Relaxed structures: TiMo3N4

In TiMo3N4, one Mo atom in 12 (site 2 of 2) was replaced by Mn, Sb or Bi. All runs used one cell of 32 atoms, in which the atoms and the lattice relaxed.

Mn substituting for Mo (site 2 of 2) in TiMo3N4 (P-6m2), 1 in 12, spin-polarized, relaxed in PBEsol:
{"group": "P3m1", "cell": {"a": 5.648, "c": 11.169}, "sites": [["Mn", "1a", 0, 0, 0.2374], ["Mo", "1a", 0, 0, 0.4959], ["Mo", "1a", 0, 0, 0.7534], ["Mo", "3d", 0.0014, 0.5007, 0.7542], ["Mo", "3d", 0.0114, 0.5057, 0.2462], ["Mo", "3d", 0.5015, 0.003, 0.4997], ["N", "1b", "1/3", "2/3", 0.3814], ["N", "1b", "1/3", "2/3", 0.6204], ["N", "1c", "2/3", "1/3", 0.1261], ["N", "1c", "2/3", "1/3", 0.878], ["N", "3d", 0.1659, 0.3317, 0.1246], ["N", "3d", 0.1664, 0.3327, 0.8783], ["N", "3d", 0.3324, 0.1662, 0.6193], ["N", "3d", 0.336, 0.168, 0.3785], ["Ti", "1a", 0, 0, 0.0014], ["Ti", "3d", 0.5007, 0.0015, 0.0012]]}

Sb substituting for Mo (site 2 of 2) in TiMo3N4 (P-6m2), 1 in 12, relaxed in PBEsol:
{"group": "P3m1", "cell": {"a": 5.689, "c": 11.384}, "sites": [["Mo", "1a", 0, 0, 0.5035], ["Mo", "1a", 0, 0, 0.7539], ["Mo", "3d", 0.0078, 0.5039, 0.2457], ["Mo", "3d", 0.5008, 0.0016, 0.7546], ["Mo", "3d", 0.5015, 0.003, 0.5055], ["N", "1b", "1/3", "2/3", 0.3845], ["N", "1b", "1/3", "2/3", 0.6213], ["N", "1c", "2/3", "1/3", 0.1252], ["N", "1c", "2/3", "1/3", 0.8753], ["N", "3d", 0.1672, 0.3344, 0.875], ["N", "3d", 0.1776, 0.3553, 0.1096], ["N", "3d", 0.3321, 0.166, 0.6228], ["N", "3d", 0.3473, 0.1737, 0.3925], ["Sb", "1a", 0, 0, 0.2309], ["Ti", "1a", 0, 0, 0.9923], ["Ti", "3d", 0.5008, 0.0016, 0.9986]]}

Bi substituting for Mo (site 2 of 2) in TiMo3N4 (P-6m2), 1 in 12, relaxed in PBEsol:
{"group": "P3m1", "cell": {"a": 5.717, "c": 11.405}, "sites": [["Bi", "1a", 0, 0, 0.238], ["Mo", "1a", 0, 0, 0.5057], ["Mo", "1a", 0, 0, 0.7542], ["Mo", "3d", 0.0143, 0.5071, 0.2435], ["Mo", "3d", 0.5013, 0.0027, 0.5061], ["Mo", "3d", 0.5021, 0.0041, 0.7544], ["N", "1b", "1/3", "2/3", 0.385], ["N", "1b", "1/3", "2/3", 0.6213], ["N", "1c", "2/3", "1/3", 0.1264], ["N", "1c", "2/3", "1/3", 0.875], ["N", "3d", 0.1672, 0.3343, 0.8743], ["N", "3d", 0.1804, 0.3607, 0.107], ["N", "3d", 0.3323, 0.1661, 0.6235], ["N", "3d", 0.3492, 0.1746, 0.3946], ["Ti", "1a", 0, 0, 0.9912], ["Ti", "3d", 0.5008, 0.0015, 0.9976]]}
